Crystal record: Zr6CN5 (P4/mmm)

The starting structure is that of ZrN (Fm-3m), with 1/6 of the N replaced by C in one ordered arrangement.

The geometry is from r2SCAN (our DFT code, 500 eV cutoff) under symmetry constraints. Values from PBEsol (our DFT code) and the machine-learned potential SevenNet-l3i5 follow a separate relaxation.

Computing times, on virtual CPUs of a shared AMD EPYC server
Method | k-points | One run
r2SCAN (our DFT code) | 10×10×3 | 48 s on 1 CPU
PBEsol (our DFT code) | 10×10×3 | 31 s on 1 CPU
r2SCAN+rVV10 (VASP) | 10×10×3 | not given
TM (VASP) | 10×10×3 | not given
HSE06 (our DFT code) | 10×10×3 | 38 s on 6 CPUs
HISS (our DFT code) | 10×10×3 | 42 s on 6 CPUs
SevenNet-l3i5 | n/a | under 1 s on 1 CPU
One run is the wall time to compute the 12-atom cell from scratch, at fixed geometry with those k-points, plus any analysis of its bands, orbitals and charges, which differs between methods.

The formation energy's elemental references include diamond-cubic C. The resistivity is only the part that phonons cause in a perfect, ordered crystal, by the Boltzmann equation with harmonic phonons and no thermal expansion. In tests, half of 74 compounds measured 1.1 to 2 times r2SCAN's value, or 1.2 to 2.1 times PBEsol's, in part from their defects. A quarter measured more, carbides often several times as much, and a few about a third less than was computed. The mean over directions is the inverse of the mean conductivity, and is near a polycrystal's value.

Tetragonal, P4/mmm (No. 123), with a = 3.256 Å, c = 13.839 Å
C 1d (1/2, 1/2, 1/2)
N 2g (0, 0, 0.3300), 2h (1/2, 1/2, 0.1672), 1a (0, 0, 0)
Zr 2g (0, 0, 0.1644), 1c (1/2, 1/2, 0), 2h (1/2, 1/2, 0.3353), 1b (0, 0, 1/2)

Formation energy (eV/atom): r2SCAN gives −1.817, PBEsol gives −1.782, SevenNet-l3i5 gives −1.593
Volume per atom (Å³): r2SCAN gives 12.23, PBEsol gives 11.95, SevenNet-l3i5 gives 12.46
Resistivity from phonons at 300 K (mean over directions), in μΩ cm: r2SCAN gives 17.7, PBEsol gives 13.9
Bulk modulus (GPa): PBEsol gives 264, SevenNet-l3i5 gives 242

It has no band gap in r2SCAN, and the states at the Fermi level are mainly Zr d. It has none in HSE06 or HISS either.

At 0 K, r2SCAN finds no imaginary vibration in a supercell of 384 atoms.